Relaxed structures: W2SeTe3

The Se and Te atoms of W2SeTe3 were arranged in different patterns on the sites that they share. All patterns used one cell of 12 atoms with 8 of these sites, and the atoms and the lattice relaxed.

W2SeTe3 (Imm2), Imm2 order with 36% unlike pairs, relaxed in rev-vdW-DF2 (VASP):
{"group": "Imm2", "cell": {"a": 3.475, "b": 28.008, "c": 6.007}, "sites": [["Se", "4d", 0, 0.3073, 0.3332], ["Te", "4d", 0, 0.0664, 0.6689], ["Te", "4d", 0, 0.1834, 0.3311], ["Te", "4d", 0, 0.4344, 0.667], ["W", "2a", 0, 0, 0.3364], ["W", "2b", 0, 0.5, 0.3323], ["W", "4d", 0, 0.2499, 0.6655]]}

W2SeTe3 (Imm2), Imm2 order with 36% unlike pairs, relaxed in LDA (SIESTA):
{"group": "Imm2", "cell": {"a": 3.442, "b": 27.256, "c": 5.951}, "sites": [["Se", "4d", 0, 0.1907, 0.3337], ["Te", "4d", 0, 0.0673, 0.6662], ["Te", "4d", 0, 0.3183, 0.3314], ["Te", "4d", 0, 0.4317, 0.6688], ["W", "2a", 0, 0, 0.3311], ["W", "2b", 0, 0.5, 0.3368], ["W", "4d", 0, 0.2502, 0.6658]]}

W2SeTe3 (C2/m), relaxed in LDA (SIESTA):
{"group": "C2/m", "cell": {"a": 27.767, "b": 3.444, "c": 5.959, "beta": 101.6}, "sites": [["Se", "4i", 0.1876, 0, 0.8438], ["Te", "4i", 0.0582, 0, 0.7224], ["Te", "4i", 0.0607, 0.5, 0.2226], ["Te", "4i", 0.1947, 0.5, 0.347], ["W", "4i", 0.1274, 0.5, 0.9455], ["W", "4i", 0.1276, 0, 0.4602]]}

W2SeTe3 (Imm2), Imm2 order with 29% unlike pairs, relaxed in rev-vdW-DF2 (VASP):
{"group": "Imm2", "cell": {"a": 3.477, "b": 27.86, "c": 6.019}, "sites": [["Se", "4d", 0, 0.0596, 0.3309], ["Te", "4d", 0, 0.1837, 0.6657], ["Te", "4d", 0, 0.3163, 0.6684], ["Te", "4d", 0, 0.4351, 0.3345], ["W", "2a", 0, 0, 0.653], ["W", "2b", 0, 0.5, 0.679], ["W", "4d", 0, 0.2503, 0.3337]]}

W2SeTe3 (Imm2), Imm2 order with 29% unlike pairs, relaxed in LDA (SIESTA):
{"group": "Imm2", "cell": {"a": 3.445, "b": 27.105, "c": 5.963}, "sites": [["Se", "4d", 0, 0.4385, 0.3313], ["Te", "4d", 0, 0.0666, 0.3349], ["Te", "4d", 0, 0.1819, 0.6684], ["Te", "4d", 0, 0.3181, 0.665], ["W", "2a", 0, 0, 0.6792], ["W", "2b", 0, 0.5, 0.6536], ["W", "4d", 0, 0.2497, 0.3333]]}

W2SeTe3 (started in P3m1), relaxed in rev-vdW-DF2 (VASP):
{"group": "Cm", "cell": {"a": 6.02, "b": 3.476, "c": 13.854, "beta": 90.0}, "sites": [["Se", "2a", 0.3332, 0, 0.3826], ["Te", "2a", 0.1665, 0.5, 0.8804], ["Te", "2a", 0.1665, 0.5, 0.147], ["Te", "2a", 0.3333, 0, 0.6331], ["W", "2a", 0.1666, 0.5, 0.499], ["W", "2a", 0.3332, 0, 0.0136]]}

W2SeTe3 (started in P3m1), relaxed in LDA (SIESTA):
{"group": "Cm", "cell": {"a": 5.964, "b": 3.443, "c": 13.467, "beta": 90.01}, "sites": [["Se", "2a", 0.1667, 0.5, 0.3788], ["Te", "2a", 0.1668, 0.5, 0.6368], ["Te", "2a", 0.3335, 0, 0.8768], ["Te", "2a", 0.3336, 0, 0.151], ["W", "2a", 0.1668, 0.5, 0.0137], ["W", "2a", 0.3334, 0, 0.4988]]}
